Sc2RuBi (P4/mmm)

The starting structure is a calculated one from the Alexandria database (agm001121425).

r2SCAN: meta-GGA DFT (our DFT code), gave the structure
HSE06: hybrid DFT (our DFT code), at the r2SCAN geometry
PBEsol: plane-wave DFT (our DFT code), relaxed for itself
r2SCAN+SOC: meta-GGA DFT (our DFT code), relaxed for itself

Computing times, on virtual CPUs of a shared AMD EPYC server
Method | k-points | One run
r2SCAN (our DFT code) | 11×11×5 | 30 s on 1 CPU
r2SCAN (VASP) | 11×11×5 | not given
PBEsol (our DFT code) | 11×11×5 | 19 s on 1 CPU
OFR2 (VASP) | 11×11×5 | not given
r2SCAN+SOC (our DFT code) | 11×11×5 | 55 s on 1 CPU
HSE06 (our DFT code) | 10×10×5 | 46 s on 4 CPUs
One run is the wall time to compute the 4-atom cell from scratch, at fixed geometry with those k-points, plus any analysis of its bands, orbitals and charges, which differs between methods.

The Fermi velocity is from interpolated bands, which at times puts it 10 to 20% too low. HSE06 tends to make a metal's bands too wide and its moments too large, so a GGA is often nearer to measurement. The density of states is a broadened average over interpolated bands, and can be 20% or more from the value at the Fermi level itself.

data_Sc2RuBi
_symmetry_space_group_name_H-M 'P4/mmm'
_symmetry_Int_Tables_number 123
_cell_length_a 3.264
_cell_length_b 3.264
_cell_length_c 7.956
_cell_angle_alpha 90
_cell_angle_beta 90
_cell_angle_gamma 90
loop_
_atom_site_label
_atom_site_fract_x
_atom_site_fract_y
_atom_site_fract_z
Sc1 0 0 0.1927
Ru1 0.5 0.5 0
Bi1 0.5 0.5 0.5

Formation energy (eV/atom): r2SCAN gives −0.602, PBEsol gives −0.564, r2SCAN+SOC gives −0.581
Volume per atom (Å³): r2SCAN gives 21.19, PBEsol gives 20.53, r2SCAN+SOC gives 21.13
Bulk modulus (GPa): PBEsol gives 85
Density of states at E_F (states/eV per atom): r2SCAN gives 0.25, HSE06 gives 0.20, PBEsol gives 0.29, r2SCAN+SOC gives 0.25
Shear modulus (GPa): PBEsol gives 21
Highest phonon at Γ (cm⁻¹): PBEsol gives 291
Mean Fermi velocity (10⁵ m/s): r2SCAN gives 7.4, HSE06 gives 9.4, PBEsol gives 6.4, r2SCAN+SOC gives 6.7

It has no band gap in r2SCAN. It has none in HSE06 either. With 15×15×6 k-points in place of 11×11×5, r2SCAN gives a density of states at E_F of 0.32 states/eV per atom and a mean Fermi velocity of 6.7 × 10⁵ m/s.

At 0 K, PBEsol finds no imaginary vibration at the zone centre, though the machine-learned potential MACE-MPA-0 finds almost no stiffness against one strain.